Relaxed structures from a DFT study of interstitial Co in GeAsSe (Pnna)

They can include metastable forms and reference structures, such as a clean host or a free molecule. Learned potentials proposed many of the starting structures, and made any amorphous part.

A periodic cell (As16CoGe16Se16, charge +3), relaxed in r2SCAN+rVV10:
49
Lattice="10.1717 0 0 0 10.1885 0 0 0 11.9088" pbc="T T T"
Co 4.748 1.383 1.129
Se 5.069 9.106 1.079
Se 7.212 1.433 1.184
Se 0.616 8.464 1.281
Se 2.365 1.604 1.403
As 2.946 5.803 1.41
As 8.177 5.885 1.363
As 9.855 4.1 1.498
As 4.733 4.027 1.634
Ge 3.899 7.658 2.801
Ge 6.425 10.043 2.804
Ge 1.334 10.117 2.822
Ge 8.608 2.532 2.919
Ge 9.252 7.531 2.863
Ge 6.507 5.094 3.003
Ge 1.293 5.029 3.162
Ge 3.643 2.578 3.271
As 9.751 0.852 4.303
Se 5.561 6.823 4.311
As 8.116 9.158 4.328
As 4.749 0.747 4.484
As 2.932 9.218 4.457
Se 7.277 3.538 4.6
Se 0.343 6.59 4.645
Se 2.152 3.538 4.796
Se 2.941 6.641 7.213
Se 7.798 6.615 7.242
Se 9.685 3.452 7.329
Se 4.705 3.393 7.472
As 0.383 9.381 7.455
As 2.144 0.945 7.554
As 5.498 9.402 7.589
As 7.268 0.941 7.651
Ge 3.78 5.124 8.812
Ge 8.81 5.119 8.756
Ge 1.483 7.658 8.798
Ge 0.985 2.583 8.99
Ge 6.536 7.659 8.971
Ge 6.212 2.587 9.128
Ge 3.775 0.014 9.155
Ge 8.955 10.169 9.177
As 0.321 6.084 10.274
As 2.03 4.328 10.359
As 5.395 6.043 10.431
As 7.183 4.355 10.494
Se 2.864 8.553 10.543
Se 8.04 8.53 10.606
Se 9.868 1.544 10.697
Se 4.446 1.79 10.709

A periodic cell (As16CoGe16Se16, charge +3, atomic moments summing to 2.1 μB), relaxed in r2SCAN+rVV10:
49
Lattice="10.1717 0 0 0 10.1885 0 0 0 11.9088" pbc="T T T"
Co 4.785 0.826 0.759
Se 7.185 1.432 1.315
Se 2.442 1.522 1.325
Se 0.443 8.588 1.286
Se 5.384 8.681 1.328
As 9.739 4.191 1.528
As 2.941 5.9 1.519
As 8.058 5.971 1.525
As 4.729 4.221 1.622
Ge 1.331 10.159 2.803
Ge 8.596 2.594 2.99
Ge 3.925 7.609 2.997
Ge 9.195 7.622 2.957
Ge 6.417 10.081 2.988
Ge 3.697 2.589 3.135
Ge 1.259 5.04 3.14
Ge 6.394 5.164 3.164
As 9.806 0.936 4.339
As 4.711 0.833 4.537
As 2.903 9.281 4.467
As 8.163 9.263 4.478
Se 0.381 6.63 4.643
Se 5.463 6.779 4.608
Se 2.133 3.461 4.668
Se 7.214 3.518 4.655
Se 4.721 3.486 7.268
Se 9.721 3.497 7.286
Se 2.896 6.679 7.252
Se 7.946 6.711 7.253
As 2.083 0.908 7.463
As 0.364 9.298 7.494
As 5.509 9.338 7.488
As 7.271 0.869 7.598
Ge 3.786 5.091 8.741
Ge 8.887 5.157 8.743
Ge 1.026 2.579 8.934
Ge 6.198 2.621 8.913
Ge 1.484 7.637 8.91
Ge 6.561 7.662 8.944
Ge 3.756 10.182 9.005
Ge 8.948 10.136 9.179
As 2.098 4.27 10.358
As 7.193 4.314 10.365
As 0.367 6.006 10.351
As 5.423 6.002 10.35
Se 4.511 1.752 10.465
Se 9.767 1.629 10.61
Se 2.904 8.641 10.565
Se 7.955 8.597 10.645

A periodic cell (As16CoGe16Se16, charge +1, atomic moments summing to 1.9 μB), relaxed in r2SCAN+rVV10:
49
Lattice="10.1717 0 0 0 10.1885 0 0 0 11.9088" pbc="T T T"
Co 4.769 1.172 1.069
Se 7.319 1.435 1.243
Se 5.276 8.773 1.198
Se 0.458 8.559 1.288
Se 2.278 1.573 1.377
As 2.953 5.889 1.515
As 8.118 5.89 1.478
As 9.824 4.133 1.555
As 4.71 4.169 1.6
Ge 1.294 10.143 2.831
Ge 6.399 10.096 2.831
Ge 3.978 7.644 2.907
Ge 9.188 7.583 2.914
Ge 8.625 2.524 2.973
Ge 3.645 2.563 3.12
Ge 6.418 5.111 3.1
Ge 1.29 5.056 3.174
As 9.748 0.841 4.374
As 8.064 9.202 4.394
As 2.928 9.253 4.44
As 4.718 0.801 4.464
Se 5.522 6.783 4.51
Se 7.256 3.524 4.632
Se 0.351 6.639 4.644
Se 2.191 3.519 4.727
Se 2.914 6.685 7.229
Se 4.752 3.503 7.311
Se 9.735 3.482 7.29
Se 7.903 6.673 7.274
As 2.133 0.924 7.482
As 0.385 9.349 7.492
As 5.489 9.353 7.537
As 7.241 0.918 7.577
Ge 3.79 5.112 8.752
Ge 8.846 5.104 8.759
Ge 1.021 2.568 8.943
Ge 1.483 7.65 8.87
Ge 6.153 2.589 9.007
Ge 6.55 7.665 8.967
Ge 3.764 0.015 9.09
Ge 8.912 0.004 9.148
As 2.083 4.282 10.348
As 0.356 6.018 10.308
As 7.193 4.29 10.431
As 5.425 5.997 10.376
Se 9.837 1.589 10.635
Se 4.523 1.727 10.587
Se 2.87 8.605 10.566
Se 7.991 8.598 10.62

A periodic cell (As16CoGe16Se16, charge -1), relaxed in r2SCAN+rVV10:
49
Lattice="10.1717 0 0 0 10.1885 0 0 0 11.9088" pbc="T T T"
Se 2.112 1.545 1.051
Se 5.511 8.633 1.291
Se 0.259 8.713 1.284
Se 7.357 1.634 1.44
As 9.85 4.163 1.373
As 3.078 5.908 1.485
As 8.032 5.897 1.522
As 4.738 4.114 1.631
Ge 6.359 0.022 2.844
Ge 1.233 0.1 2.786
Co 1.095 2.668 2.895
Ge 4.081 7.632 2.907
Ge 9.088 7.616 2.91
Ge 3.426 2.544 3.002
Ge 1.347 5.042 3.006
Ge 8.867 2.522 3.082
Ge 6.413 5.052 3.172
As 2.891 9.26 4.32
As 4.591 0.867 4.366
As 7.973 9.206 4.409
Se 0.397 6.636 4.5
As 9.759 0.759 4.568
Se 5.437 6.662 4.619
Se 7.428 3.563 4.697
Se 2.108 3.595 4.841
Se 4.687 3.496 7.278
Se 9.821 3.535 7.306
Se 2.849 6.67 7.282
Se 7.982 6.663 7.252
As 2.152 0.923 7.543
As 7.207 0.906 7.456
As 0.424 9.329 7.517
As 5.459 9.332 7.483
Ge 3.774 5.089 8.771
Ge 8.882 5.112 8.791
Ge 6.13 2.559 8.934
Ge 6.553 7.64 8.892
Ge 1.014 2.558 8.998
Ge 1.483 7.658 8.973
Ge 3.811 0.009 9.133
Ge 8.855 0.004 9.062
As 5.445 5.995 10.342
As 2.099 4.264 10.415
As 7.181 4.257 10.377
As 0.358 6.004 10.404
Se 4.749 1.592 10.619
Se 9.696 1.595 10.59
Se 2.917 8.604 10.63
Se 7.958 8.6 10.557

A periodic cell (As16CoGe16Se16, charge -1, atomic moments summing to 1.8 μB), relaxed in r2SCAN+rVV10:
49
Lattice="10.1717 0 0 0 10.1885 0 0 0 11.9088" pbc="T T T"
As 9.827 4.57 1.026
Se 5.395 8.726 1.271
Se 2.195 1.453 1.439
As 3.172 5.914 1.376
Se 0.322 8.639 1.363
Se 7.353 1.595 1.516
As 7.899 5.994 1.514
As 4.784 4.064 1.587
Co 0.66 2.991 2.488
Ge 1.292 5.205 2.743
Ge 4.07 7.615 2.905
Ge 9.07 7.575 2.947
Ge 6.371 10.153 2.879
Ge 1.173 10.102 3.025
Ge 3.641 2.5 3.11
Ge 6.409 4.995 3.176
Ge 8.774 2.47 3.276
As 4.697 0.794 4.516
Se 0.42 6.569 4.487
As 7.892 9.056 4.478
As 2.967 9.184 4.459
Se 2.067 3.489 4.567
Se 5.418 6.615 4.591
As 9.603 0.606 4.694
Se 7.184 3.463 4.789
Se 4.661 3.504 7.32
Se 9.833 3.546 7.29
Se 7.994 6.641 7.26
Se 2.939 6.699 7.253
As 0.472 9.38 7.42
As 7.239 0.923 7.492
As 2.197 0.968 7.494
As 5.504 9.331 7.493
Ge 3.789 5.133 8.793
Ge 8.918 5.114 8.81
Ge 1.48 7.678 8.895
Ge 6.6 7.653 8.905
Ge 8.945 0.013 9.039
Ge 1.064 2.588 8.964
Ge 6.128 2.567 8.952
Ge 3.822 0.018 9.104
As 2.119 4.292 10.41
As 7.185 4.271 10.381
As 0.39 6.045 10.418
As 5.468 6.029 10.361
Se 8.047 8.61 10.543
Se 4.753 1.572 10.628
Se 9.785 1.606 10.58
Se 2.934 8.607 10.579

A periodic cell (As16CoGe16Se16, atomic moments summing to 1.1 μB), relaxed in r2SCAN+rVV10:
49
Lattice="10.1717 0 0 0 10.1885 0 0 0 11.9088" pbc="T T T"
Se 5.425 8.586 1.248
Se 7.264 1.512 1.283
As 9.77 4.247 1.323
Se 0.381 8.627 1.332
As 3.076 5.916 1.419
Se 2.01 1.693 1.488
As 4.772 4.135 1.533
As 8.031 5.968 1.521
Ge 6.374 10.103 2.778
Ge 4.051 7.597 2.913
Ge 1.241 10.125 2.947
Ge 8.619 2.437 2.959
Ge 1.335 5.153 2.959
Ge 9.137 7.607 2.962
Ge 3.671 2.533 3.052
Co 0.646 2.977 3.13
Ge 6.398 5.074 3.123
As 4.745 0.807 4.414
As 2.991 9.233 4.422
As 7.967 9.197 4.417
As 9.715 0.777 4.538
Se 7.268 3.468 4.621
Se 0.432 6.63 4.572
Se 5.447 6.649 4.604
Se 2.364 3.587 4.737
Se 2.889 6.678 7.245
Se 7.962 6.672 7.237
Se 4.719 3.489 7.291
Se 9.81 3.508 7.252
As 2.158 0.904 7.51
As 7.232 0.914 7.533
As 0.405 9.338 7.486
As 5.488 9.345 7.503
Ge 3.794 5.104 8.745
Ge 8.886 5.1 8.735
Ge 1.041 2.567 8.939
Ge 1.49 7.658 8.915
Ge 6.578 7.659 8.91
Ge 6.116 2.558 8.984
Ge 3.808 0.013 9.117
Ge 8.908 0.01 9.109
As 0.364 6.004 10.334
As 5.453 6.007 10.329
As 2.103 4.271 10.362
As 7.198 4.278 10.366
Se 4.686 1.599 10.637
Se 9.783 1.627 10.602
Se 2.914 8.591 10.589
Se 8.002 8.593 10.579

A periodic cell (As16CoGe16Se16, charge +2, atomic moments summing to 2.7 μB), relaxed in r2SCAN+rVV10:
49
Lattice="10.1717 0 0 0 10.1885 0 0 0 11.9088" pbc="T T T"
Co 4.727 0.843 0.719
Se 7.174 1.422 1.309
Se 0.486 8.592 1.276
Se 5.348 8.688 1.306
Se 2.425 1.558 1.383
As 9.783 4.149 1.523
As 2.947 5.889 1.542
As 8.107 5.937 1.483
As 4.718 4.2 1.642
Ge 1.322 10.161 2.828
Ge 9.223 7.611 2.909
Ge 8.589 2.573 2.976
Ge 3.917 7.622 3.002
Ge 6.399 10.077 2.973
Ge 6.416 5.177 3.129
Ge 3.706 2.585 3.194
Ge 1.262 5.031 3.164
As 9.776 0.913 4.349
As 8.145 9.221 4.438
As 2.898 9.281 4.497
As 4.714 0.805 4.566
Se 7.248 3.565 4.644
Se 0.363 6.636 4.635
Se 5.508 6.813 4.577
Se 2.146 3.482 4.718
Se 2.897 6.697 7.243
Se 4.742 3.517 7.282
Se 9.741 3.493 7.295
Se 7.934 6.683 7.277
As 2.075 0.917 7.458
As 7.267 0.9 7.54
As 0.351 9.32 7.499
As 5.517 9.328 7.49
Ge 3.789 5.117 8.746
Ge 8.863 5.115 8.768
Ge 6.213 2.622 8.914
Ge 1.473 7.649 8.894
Ge 1.008 2.567 8.955
Ge 6.557 7.657 8.956
Ge 3.752 10.168 8.981
Ge 8.906 0.005 9.159
As 2.087 4.284 10.348
As 0.359 6.019 10.339
Se 4.476 1.763 10.425
As 7.194 4.285 10.419
As 5.43 5.994 10.364
Se 2.91 8.628 10.546
Se 9.816 1.594 10.649
Se 7.962 8.611 10.627

A periodic cell (As16CoGe16Se16, charge +2, atomic moments summing to 2.7 μB), relaxed in r2SCAN+rVV10:
49
Lattice="10.1717 0 0 0 10.1885 0 0 0 11.9088" pbc="T T T"
Se 2.191 1.531 1.348
Se 0.468 8.488 1.349
Se 5.501 8.554 1.331
Se 7.219 1.607 1.378
As 9.834 4.162 1.512
As 8.062 5.889 1.483
As 4.723 4.141 1.595
As 3.025 5.92 1.573
Ge 1.304 10.13 2.841
Ge 6.351 10.157 2.845
Ge 8.781 2.468 2.933
Ge 9.074 7.622 2.893
Ge 3.587 2.489 3.017
Ge 4.096 7.613 3.002
Ge 1.326 5.022 3.107
Ge 6.385 5.103 3.125
As 9.81 0.839 4.449
As 2.969 9.258 4.443
As 8.057 9.274 4.402
As 4.689 0.842 4.464
Se 7.388 3.534 4.65
Se 0.323 6.604 4.628
Se 2.179 3.49 4.674
Se 5.517 6.654 4.674
Co 8.945 5.071 5.723
Se 2.828 6.642 7.244
Se 4.778 3.517 7.256
Se 9.651 3.463 7.438
Se 8.165 6.697 7.413
As 2.153 0.878 7.503
As 7.256 0.918 7.529
As 0.414 9.301 7.503
As 5.514 9.345 7.46
Ge 3.808 5.092 8.714
Ge 1.153 2.512 9.031
Ge 6.134 2.572 8.974
Ge 8.901 5.095 9.028
Ge 1.51 7.645 8.955
Ge 6.508 7.699 8.966
Ge 3.843 0.01 9.095
Ge 8.927 0.012 9.104
As 5.401 6.022 10.348
As 2.206 4.238 10.401
As 7.116 4.27 10.487
As 0.479 5.989 10.476
Se 4.706 1.606 10.607
Se 9.801 1.627 10.611
Se 2.961 8.597 10.579
Se 8.005 8.59 10.575

A periodic cell (As16CoGe16Se16, charge +1, atomic moments summing to 1.9 μB), relaxed in r2SCAN+rVV10:
49
Lattice="10.1717 0 0 0 10.1885 0 0 0 11.9088" pbc="T T T"
Se 5.49 8.555 1.232
Se 2.101 1.595 1.326
Se 7.291 1.638 1.338
Se 0.394 8.572 1.347
As 4.728 4.228 1.538
As 2.974 5.956 1.542
As 9.864 4.202 1.607
As 8.116 5.936 1.565
Ge 6.451 10.116 2.714
Ge 1.275 10.174 2.845
Ge 3.574 2.565 2.912
Ge 4.08 7.648 2.936
Ge 8.757 2.516 2.991
Ge 9.163 7.619 3.011
Ge 6.387 5.127 3.135
Ge 1.338 5.118 3.206
As 4.745 0.862 4.212
As 2.987 9.3 4.414
As 8.027 9.293 4.418
As 9.783 0.855 4.468
Se 5.47 6.706 4.63
Se 2.279 3.518 4.668
Se 7.45 3.65 4.691
Se 0.416 6.707 4.692
Co 5.883 2.212 5.792
Se 7.875 6.68 7.249
Se 9.793 3.551 7.253
Se 2.865 6.708 7.304
Se 4.652 3.482 7.427
As 0.396 9.367 7.431
As 7.038 0.911 7.543
As 5.345 9.298 7.54
As 2.134 0.95 7.553
Ge 8.813 5.109 8.735
Ge 3.715 5.182 8.873
Ge 1.413 7.696 8.928
Ge 6.513 7.662 8.934
Ge 8.886 0.041 9.006
Ge 0.988 2.615 8.958
Ge 6.077 2.547 9.131
Ge 3.739 0.031 9.191
As 0.256 6.055 10.336
As 1.991 4.323 10.428
As 7.176 4.308 10.432
As 5.427 6.042 10.419
Se 9.675 1.655 10.545
Se 7.96 8.683 10.523
Se 2.782 8.635 10.636
Se 4.635 1.588 10.741

A periodic cell (As16CoGe16Se16, charge +1, atomic moments summing to 1.9 μB), relaxed in r2SCAN+rVV10:
49
Lattice="10.1717 0 0 0 10.1885 0 0 0 11.9088" pbc="T T T"
Se 0.348 8.592 1.318
Se 2.155 1.578 1.353
Se 7.225 1.6 1.396
Se 5.437 8.554 1.367
As 4.621 4.206 1.511
As 2.892 5.947 1.55
As 8.112 5.906 1.473
As 9.828 4.156 1.588
Ge 1.236 10.177 2.826
Ge 6.32 10.168 2.863
Ge 3.581 2.536 3
Ge 8.688 2.534 3.03
Ge 6.357 5.096 2.994
Ge 3.972 7.611 2.992
Ge 9.103 7.617 2.96
Ge 1.265 5.086 3.198
As 2.907 9.289 4.424
As 8.003 9.266 4.43
As 4.648 0.868 4.46
As 9.739 0.85 4.455
Se 7.08 3.497 4.608
Se 5.628 6.723 4.581
Se 2.213 3.526 4.683
Se 0.31 6.67 4.66
Co 6.269 5.105 6.348
Se 7.908 6.659 7.248
Se 4.675 3.53 7.283
Se 9.755 3.517 7.283
Se 2.858 6.691 7.264
As 2.097 0.918 7.534
As 7.202 0.913 7.517
As 0.365 9.331 7.487
As 5.449 9.345 7.484
Ge 3.731 5.135 8.804
Ge 8.864 5.095 8.794
Ge 1.473 7.687 8.933
Ge 0.987 2.574 8.975
Ge 6.135 2.565 8.993
Ge 6.503 7.689 8.951
Ge 3.786 0.038 9.104
Ge 8.88 0.028 9.104
As 2.058 4.272 10.4
As 7.171 4.281 10.413
As 0.341 6.032 10.356
As 5.413 6.011 10.378
Se 9.735 1.624 10.627
Se 4.647 1.662 10.599
Se 2.897 8.631 10.592
Se 7.99 8.587 10.566

A periodic cell (As16CoGe16Se16, atomic moments summing to 1 μB), relaxed in r2SCAN+rVV10:
49
Lattice="10.1717 0 0 0 10.1885 0 0 0 11.9088" pbc="T T T"
Se 2.173 1.608 1.342
Se 7.296 1.589 1.306
Se 0.392 8.577 1.292
Se 5.504 8.581 1.265
As 3.017 5.89 1.523
As 4.764 4.163 1.563
As 9.844 4.189 1.584
As 8.105 5.922 1.567
Ge 1.29 10.166 2.795
Ge 6.384 10.171 2.778
Ge 4.077 7.619 2.913
Ge 3.629 2.527 2.994
Ge 8.708 2.527 2.983
Ge 9.173 7.621 2.976
Ge 1.344 5.082 3.167
Ge 6.403 5.088 3.161
As 4.714 0.841 4.402
As 9.793 0.852 4.408
As 2.968 9.265 4.37
As 8.039 9.287 4.392
Se 0.463 6.711 4.631
Se 5.479 6.705 4.616
Se 2.291 3.536 4.679
Se 7.308 3.5 4.651
Se 8.148 6.843 7.103
Se 9.934 3.472 7.151
Se 2.922 6.693 7.276
Se 5.027 3.77 7.411
As 0.41 9.336 7.437
As 2.191 0.89 7.495
As 5.519 9.402 7.484
As 7.231 0.982 7.584
Co 6.729 5.493 8.413
Ge 8.955 5.053 8.59
Ge 1.08 2.555 8.903
Ge 3.786 5.185 8.878
Ge 1.47 7.668 8.893
Ge 6.543 7.732 8.936
Ge 3.812 0.003 9.106
Ge 8.942 0.024 9.084
Ge 6.173 2.534 9.17
As 0.322 5.983 10.261
As 2.067 4.257 10.37
As 7.259 4.275 10.473
As 5.433 6.032 10.468
Se 4.566 1.639 10.65
Se 9.852 1.61 10.577
Se 2.852 8.626 10.582
Se 8.012 8.642 10.572

A periodic cell (As16CoGe16Se16, atomic moments summing to 1 μB), relaxed in r2SCAN+rVV10:
49
Lattice="10.1717 0 0 0 10.1885 0 0 0 11.9088" pbc="T T T"
Se 5.558 8.592 1.222
Se 2.16 1.566 1.336
Se 7.314 1.583 1.315
Se 0.345 8.572 1.296
As 4.761 4.129 1.446
As 2.945 5.884 1.429
As 8.128 5.888 1.514
As 9.882 4.176 1.63
Ge 4.007 7.641 2.741
Ge 1.245 10.155 2.799
Ge 6.368 10.177 2.772
Ge 3.635 2.442 2.974
Ge 8.715 2.51 3.007
Ge 6.4 4.994 3.041
Ge 9.105 7.619 2.955
Ge 1.246 5.109 3.314
Co 3.496 4.677 3.469
As 2.923 9.181 4.327
As 4.656 0.748 4.403
As 9.751 0.81 4.431
As 7.973 9.254 4.385
Se 5.236 6.493 4.485
Se 7.277 3.488 4.635
Se 0.252 6.72 4.715
Se 2.093 3.361 4.811
Se 2.86 6.679 7.236
Se 7.912 6.663 7.221
Se 4.697 3.479 7.264
Se 9.739 3.468 7.267
As 2.147 0.904 7.503
As 7.217 0.907 7.5
As 0.391 9.341 7.482
As 5.464 9.339 7.49
Ge 3.775 5.092 8.722
Ge 8.846 5.1 8.723
Ge 1.012 2.551 8.934
Ge 6.116 2.562 8.949
Ge 1.465 7.656 8.906
Ge 6.55 7.654 8.901
Ge 3.796 0.007 9.114
Ge 8.882 0.011 9.093
As 2.085 4.255 10.335
As 0.343 5.987 10.311
As 5.426 6 10.318
As 7.176 4.276 10.361
Se 4.695 1.601 10.606
Se 9.783 1.594 10.603
Se 2.886 8.584 10.581
Se 7.996 8.578 10.556

A periodic cell (As16CoGe16Se16, charge -1), relaxed in r2SCAN+rVV10:
49
Lattice="10.1717 0 0 0 10.1885 0 0 0 11.9088" pbc="T T T"
As 3.062 6.183 1.02
Co 2.043 4.137 1.109
Se 0.399 8.76 1.232
As 4.573 4.288 1.273
Se 5.42 8.6 1.327
Se 7.16 1.496 1.389
Se 2.343 1.746 1.356
As 9.74 4.076 1.438
As 8.132 5.944 1.414
Ge 1.247 0.153 2.796
Ge 9.254 7.608 2.847
Ge 6.288 5.158 2.928
Ge 3.897 7.592 2.886
Ge 6.332 10.077 2.914
Ge 8.601 2.522 2.963
Ge 3.864 2.589 3.111
Ge 1.345 4.765 3.137
As 9.723 0.899 4.436
As 8.112 9.189 4.378
As 2.865 9.285 4.357
Se 7.207 3.633 4.536
Se 0.517 6.553 4.451
Se 5.345 6.643 4.544
As 4.691 0.713 4.571
Se 2.256 3.354 4.795
Se 7.929 6.604 7.209
Se 4.616 3.489 7.418
Se 9.857 3.512 7.369
Se 2.838 6.53 7.351
As 5.517 9.34 7.407
As 7.25 0.932 7.489
As 0.431 9.345 7.49
As 2.136 0.96 7.551
Ge 8.852 5.117 8.785
Ge 6.543 7.636 8.871
Ge 1.487 7.671 8.94
Ge 3.854 0.009 9.046
Ge 6.135 2.547 8.989
Ge 3.752 5.063 8.979
Ge 8.898 0.001 9.085
Ge 1.025 2.549 9.101
As 7.204 4.245 10.413
As 5.498 6.011 10.431
As 0.266 6.111 10.397
Se 2.997 8.584 10.541
Se 8.006 8.562 10.529
Se 4.758 1.521 10.627
As 1.955 4.314 10.615
Se 9.726 1.552 10.674

A periodic cell (As16CoGe16Se16, charge -1), relaxed in r2SCAN+rVV10:
49
Lattice="10.1717 0 0 0 10.1885 0 0 0 11.9088" pbc="T T T"
Se 2.311 1.441 1.139
Se 5.258 8.756 1.082
Se 7.184 1.694 1.334
Se 0.448 8.474 1.295
As 9.809 4.191 1.519
As 8.059 5.897 1.473
As 2.979 5.942 1.627
As 4.681 4.177 1.653
Co 3.8 10.175 2.588
Ge 6.219 0.049 2.754
Ge 1.391 10.1 2.772
Ge 9.121 7.588 2.899
Ge 3.652 2.377 3.013
Ge 8.689 2.545 2.955
Ge 3.967 7.782 2.98
Ge 6.397 5.115 3.143
Ge 1.265 5.056 3.163
As 7.971 9.289 4.249
As 9.791 0.815 4.299
Se 5.572 6.86 4.513
Se 2.104 3.35 4.563
Se 0.26 6.597 4.644
As 4.729 0.879 4.687
Se 7.386 3.596 4.662
As 2.892 9.277 4.69
Se 4.736 3.529 7.237
Se 2.904 6.668 7.215
Se 9.823 3.484 7.277
Se 7.949 6.691 7.265
As 2.124 0.916 7.521
As 7.258 0.872 7.522
As 0.371 9.346 7.459
As 5.51 9.302 7.506
Ge 3.8 5.099 8.739
Ge 8.885 5.094 8.726
Ge 6.136 2.562 8.916
Ge 1.491 7.667 8.859
Ge 1.04 2.566 8.995
Ge 6.587 7.655 8.974
Ge 3.821 0.02 9.085
Ge 8.919 0.011 9.139
As 7.21 4.245 10.348
As 0.379 6.013 10.296
As 2.119 4.285 10.384
As 5.46 5.969 10.356
Se 2.913 8.583 10.537
Se 4.689 1.649 10.57
Se 9.764 1.63 10.643
Se 8.045 8.583 10.62

A periodic cell (As16CoGe16Se16, charge +1, atomic moments summing to 1.9 μB), relaxed in r2SCAN+rVV10:
49
Lattice="10.1717 0 0 0 10.1885 0 0 0 11.9088" pbc="T T T"
Se 2.189 1.557 1.35
Se 5.513 8.55 1.327
Se 7.258 1.591 1.382
Se 0.434 8.52 1.35
As 8.079 5.896 1.536
As 4.733 4.145 1.592
As 9.831 4.163 1.571
As 3.02 5.909 1.563
Ge 1.304 10.145 2.836
Ge 6.374 10.147 2.843
Ge 3.608 2.489 3.018
Ge 8.747 2.487 2.993
Ge 4.087 7.612 2.984
Ge 9.112 7.616 2.952
Ge 1.338 5.036 3.147
Ge 6.383 5.088 3.152
As 2.961 9.25 4.434
As 8.041 9.257 4.437
As 4.702 0.826 4.452
As 9.8 0.819 4.451
Se 2.217 3.485 4.685
Se 7.345 3.524 4.693
Se 0.388 6.644 4.662
Se 5.492 6.659 4.667
Co 8.971 5.076 5.599
Se 4.762 3.505 7.288
Se 2.858 6.657 7.264
Se 8.18 6.688 7.344
Se 9.617 3.458 7.371
As 2.178 0.893 7.502
As 7.239 0.911 7.531
As 0.425 9.327 7.511
As 5.492 9.339 7.494
Ge 3.811 5.095 8.742
Ge 1.099 2.555 8.949
Ge 1.492 7.644 8.95
Ge 6.555 7.652 8.912
Ge 6.137 2.564 8.995
Ge 8.891 5.088 8.956
Ge 3.824 0.008 9.123
Ge 8.914 0.011 9.105
As 2.167 4.234 10.38
As 0.449 5.986 10.445
As 5.422 6.028 10.352
As 7.133 4.273 10.479
Se 4.71 1.594 10.631
Se 9.804 1.634 10.583
Se 2.921 8.596 10.597
Se 8.011 8.568 10.557

A periodic cell (As16CoGe16Se16, atomic moments summing to 1.1 μB), relaxed in r2SCAN+rVV10:
49
Lattice="10.1717 0 0 0 10.1885 0 0 0 11.9088" pbc="T T T"
Se 5.499 8.555 1.247
Se 2.032 1.597 1.294
Se 7.295 1.639 1.357
Se 0.363 8.565 1.353
As 4.701 4.253 1.516
As 2.953 5.982 1.54
As 9.831 4.208 1.616
As 8.077 5.93 1.591
Ge 6.414 10.144 2.754
Ge 1.249 10.178 2.841
Ge 3.548 2.56 2.865
Ge 4.068 7.663 2.939
Ge 8.739 2.529 3.028
Ge 9.124 7.623 3.027
Ge 1.314 5.126 3.196
Ge 6.354 5.087 3.159
As 4.723 0.922 4.263
As 2.968 9.321 4.404
As 9.776 0.854 4.486
As 8.009 9.306 4.45
Se 2.271 3.529 4.641
Se 5.439 6.692 4.634
Se 7.4 3.606 4.739
Se 0.391 6.706 4.694
Co 5.958 2.058 5.79
Se 4.7 3.357 7.288
Se 9.807 3.586 7.271
Se 2.88 6.681 7.29
Se 7.89 6.704 7.269
As 7.108 0.954 7.519
As 5.395 9.348 7.523
As 0.42 9.352 7.462
As 2.134 0.959 7.556
Ge 3.766 5.088 8.791
Ge 8.828 5.138 8.762
Ge 1.467 7.676 8.929
Ge 6.498 7.683 8.941
Ge 8.893 0.022 9.023
Ge 0.989 2.618 8.971
Ge 6.1 2.584 9.101
Ge 3.77 0.059 9.174
As 2.03 4.314 10.412
As 7.19 4.338 10.448
As 5.413 6.036 10.392
As 0.302 6.051 10.351
Se 9.664 1.662 10.551
Se 2.84 8.637 10.62
Se 7.95 8.678 10.551
Se 4.639 1.622 10.727
